Relaxed structures: La4Ni3O8

In La4Ni3O8, one Ni atom in 6 (site 1 of 2) was replaced by Ti, V or Ru. All runs used one cell of 30 atoms, in which the atoms and the lattice relaxed.

La4Ni3O8 (I4/mmm), relaxed in HSE03:
{"group": "I4/mmm", "cell": {"a": 3.927, "c": 26.248}, "sites": [["La", "4e", 0, 0, 0.2989], ["La", "4e", 0, 0, 0.4342], ["Ni", "2a", 0, 0, 0], ["Ni", "4e", 0, 0, 0.1251], ["O", "4c", 0, 0.5, 0], ["O", "4d", 0, 0.5, 0.25], ["O", "8g", 0, 0.5, 0.1256]]}

Ti substituting for Ni (site 1 of 2) in La4Ni3O8 (I4/mmm), 1 in 6, spin-polarized, relaxed in r2SCAN:
{"group": "Cmmm", "cell": {"a": 5.643, "b": 26.247, "c": 5.643}, "sites": [["La", "4i", 0, 0.2986, 0], ["La", "4i", 0, 0.4304, 0], ["La", "4j", 0, 0.0696, 0.5], ["La", "4j", 0, 0.2016, 0.5], ["Ni", "2c", 0, 0.5, 0.5], ["Ni", "4i", 0, 0.1178, 0], ["Ni", "4j", 0, 0.3782, 0.5], ["O", "8m", 0.25, 0.25, 0.2496], ["O", "8o", 0.2433, 0, 0.2433], ["O", "16r", 0.25, 0.3735, 0.25], ["Ti", "2a", 0, 0, 0]]}

Ti substituting for Ni (site 1 of 2) in La4Ni3O8 (I4/mmm), 1 in 6, spin-polarized, relaxed in PBEsol (doubtful):
{"group": "Cmmm", "cell": {"a": 5.577, "b": 25.996, "c": 5.577}, "sites": [["La", "4i", 0, 0.2989, 0], ["La", "4i", 0, 0.4307, 0], ["La", "4j", 0, 0.0693, 0.5], ["La", "4j", 0, 0.2012, 0.5], ["Ni", "2c", 0, 0.5, 0.5], ["Ni", "4i", 0, 0.1158, 0], ["Ni", "4j", 0, 0.378, 0.5], ["O", "8m", 0.25, 0.25, 0.2497], ["O", "8o", 0.2449, 0, 0.2448], ["O", "16r", 0.248, 0.3737, 0.252], ["Ti", "2a", 0, 0, 0]]}

Ti substituting for Ni (site 1 of 2) in La4Ni3O8 (I4/mmm), 1 in 6, spin-polarized, relaxed in HSE06:
{"group": "Cmmm", "cell": {"a": 5.68, "b": 26.003, "c": 5.68}, "sites": [["La", "4i", 0, 0.2983, 0], ["La", "4i", 0, 0.4297, 0], ["La", "4j", 0, 0.0704, 0.5], ["La", "4j", 0, 0.2019, 0.5], ["Ni", "2c", 0, 0.5, 0.5], ["Ni", "4i", 0, 0.1182, 0], ["Ni", "4j", 0, 0.3775, 0.5], ["O", "8m", 0.25, 0.25, 0.2495], ["O", "8o", 0.2404, 0, 0.2404], ["O", "16r", 0.249, 0.1257, 0.249], ["Ti", "2a", 0, 0, 0]]}

Ti substituting for Ni (site 1 of 2) in La4Ni3O8 (I4/mmm), 1 in 6, spin-polarized, relaxed in HSE03:
{"group": "Cmmm", "cell": {"a": 5.68, "b": 26.025, "c": 5.68}, "sites": [["La", "4i", 0, 0.2983, 0], ["La", "4i", 0, 0.4297, 0], ["La", "4j", 0, 0.0704, 0.5], ["La", "4j", 0, 0.2019, 0.5], ["Ni", "2c", 0, 0.5, 0.5], ["Ni", "4i", 0, 0.1182, 0], ["Ni", "4j", 0, 0.3776, 0.5], ["O", "8m", 0.25, 0.25, 0.2495], ["O", "8o", 0.2405, 0, 0.2405], ["O", "16r", 0.2491, 0.1257, 0.2491], ["Ti", "2a", 0, 0, 0]]}

V substituting for Ni (site 1 of 2) in La4Ni3O8 (I4/mmm), 1 in 6, spin-polarized, relaxed in r2SCAN:
{"group": "Cmmm", "cell": {"a": 5.621, "b": 26.221, "c": 5.624}, "sites": [["La", "4i", 0, 0.2989, 0], ["La", "4i", 0, 0.4321, 0], ["La", "4j", 0, 0.068, 0.5], ["La", "4j", 0, 0.2013, 0.5], ["Ni", "2c", 0, 0.5, 0.5], ["Ni", "4i", 0, 0.1206, 0], ["Ni", "4j", 0, 0.3767, 0.5], ["O", "8m", 0.25, 0.25, 0.2497], ["O", "8o", 0.246, 0, 0.2465], ["O", "16r", 0.2493, 0.3736, 0.2506], ["V", "2a", 0, 0, 0]]}

V substituting for Ni (site 1 of 2) in La4Ni3O8 (I4/mmm), 1 in 6, spin-polarized, relaxed in PBEsol (doubtful):
{"group": "Cmmm", "cell": {"a": 5.556, "b": 26.03, "c": 5.556}, "sites": [["La", "4i", 0, 0.2991, 0], ["La", "4i", 0, 0.4314, 0], ["La", "4j", 0, 0.0686, 0.5], ["La", "4j", 0, 0.2011, 0.5], ["Ni", "2c", 0, 0.5, 0.5], ["Ni", "4i", 0, 0.1171, 0], ["Ni", "4j", 0, 0.3779, 0.5], ["O", "8m", 0.25, 0.25, 0.2496], ["O", "8o", 0.2447, 0, 0.2447], ["O", "16r", 0.248, 0.3737, 0.252], ["V", "2a", 0, 0, 0]]}

V substituting for Ni (site 1 of 2) in La4Ni3O8 (I4/mmm), 1 in 6, spin-polarized, relaxed in HSE06:
{"group": "Cmmm", "cell": {"a": 5.638, "b": 26.034, "c": 5.638}, "sites": [["La", "4i", 0, 0.2986, 0], ["La", "4i", 0, 0.4322, 0], ["La", "4j", 0, 0.0678, 0.5], ["La", "4j", 0, 0.2015, 0.5], ["Ni", "2c", 0, 0.5, 0.5], ["Ni", "4i", 0, 0.1223, 0], ["Ni", "4j", 0, 0.3753, 0.5], ["O", "8m", 0.25, 0.25, 0.2497], ["O", "8o", 0.2462, 0, 0.2462], ["O", "16r", 0.248, 0.3743, 0.252], ["V", "2a", 0, 0, 0]]}

V substituting for Ni (site 1 of 2) in La4Ni3O8 (I4/mmm), 1 in 6, spin-polarized, relaxed in HSE03:
{"group": "Cmmm", "cell": {"a": 5.639, "b": 26.052, "c": 5.639}, "sites": [["La", "4i", 0, 0.2986, 0], ["La", "4i", 0, 0.4322, 0], ["La", "4j", 0, 0.0678, 0.5], ["La", "4j", 0, 0.2015, 0.5], ["Ni", "2c", 0, 0.5, 0.5], ["Ni", "4i", 0, 0.1222, 0], ["Ni", "4j", 0, 0.3753, 0.5], ["O", "8m", 0.25, 0.25, 0.2497], ["O", "8o", 0.2462, 0, 0.2461], ["O", "16r", 0.2481, 0.3743, 0.2519], ["V", "2a", 0, 0, 0]]}

Ru substituting for Ni (site 1 of 2) in La4Ni3O8 (I4/mmm), 1 in 6, spin-polarized, relaxed in r2SCAN:
{"group": "Cmmm", "cell": {"a": 5.645, "b": 26.056, "c": 5.645}, "sites": [["La", "4i", 0, 0.299, 0], ["La", "4i", 0, 0.4329, 0], ["La", "4j", 0, 0.0672, 0.5], ["La", "4j", 0, 0.2013, 0.5], ["Ni", "2c", 0, 0.5, 0.5], ["Ni", "4i", 0, 0.1195, 0], ["Ni", "4j", 0, 0.3768, 0.5], ["O", "8m", 0.25, 0.25, 0.2494], ["O", "8o", 0.2464, 0.5, 0.2536], ["O", "16r", 0.2497, 0.3741, 0.2504], ["Ru", "2a", 0, 0, 0]]}

Ru substituting for Ni (site 1 of 2) in La4Ni3O8 (I4/mmm), 1 in 6, spin-polarized, relaxed in PBEsol (doubtful):
{"group": "Cmmm", "cell": {"a": 5.56, "b": 26.015, "c": 5.56}, "sites": [["La", "4i", 0, 0.299, 0], ["La", "4i", 0, 0.4324, 0], ["La", "4j", 0, 0.0676, 0.5], ["La", "4j", 0, 0.2011, 0.5], ["Ni", "2c", 0, 0.5, 0.5], ["Ni", "4i", 0, 0.1194, 0], ["Ni", "4j", 0, 0.3767, 0.5], ["O", "8m", 0.25, 0.25, 0.2499], ["O", "8o", 0.2464, 0.5, 0.2536], ["O", "16r", 0.2468, 0.3737, 0.2532], ["Ru", "2a", 0, 0, 0]]}

Ru substituting for Ni (site 1 of 2) in La4Ni3O8 (I4/mmm), 1 in 6, spin-polarized, relaxed in HSE06:
{"group": "Cmmm", "cell": {"a": 5.651, "b": 25.899, "c": 5.651}, "sites": [["La", "4i", 0, 0.2988, 0], ["La", "4i", 0, 0.4334, 0], ["La", "4j", 0, 0.0667, 0.5], ["La", "4j", 0, 0.2014, 0.5], ["Ni", "2c", 0, 0.5, 0.5], ["Ni", "4i", 0, 0.1198, 0], ["Ni", "4j", 0, 0.3756, 0.5], ["O", "8m", 0.25, 0.25, 0.2494], ["O", "8o", 0.2477, 0.5, 0.2523], ["O", "16r", 0.248, 0.3743, 0.252], ["Ru", "2a", 0, 0, 0]]}

Ru substituting for Ni (site 1 of 2) in La4Ni3O8 (I4/mmm), 1 in 6, spin-polarized, relaxed in HSE03:
{"group": "Cmmm", "cell": {"a": 5.652, "b": 25.913, "c": 5.652}, "sites": [["La", "4i", 0, 0.2988, 0], ["La", "4i", 0, 0.4334, 0], ["La", "4j", 0, 0.0667, 0.5], ["La", "4j", 0, 0.2014, 0.5], ["Ni", "2c", 0, 0.5, 0.5], ["Ni", "4i", 0, 0.1197, 0], ["Ni", "4j", 0, 0.3756, 0.5], ["O", "8m", 0.25, 0.25, 0.2494], ["O", "8o", 0.2477, 0.5, 0.2523], ["O", "16r", 0.248, 0.3743, 0.252], ["Ru", "2a", 0, 0, 0]]}
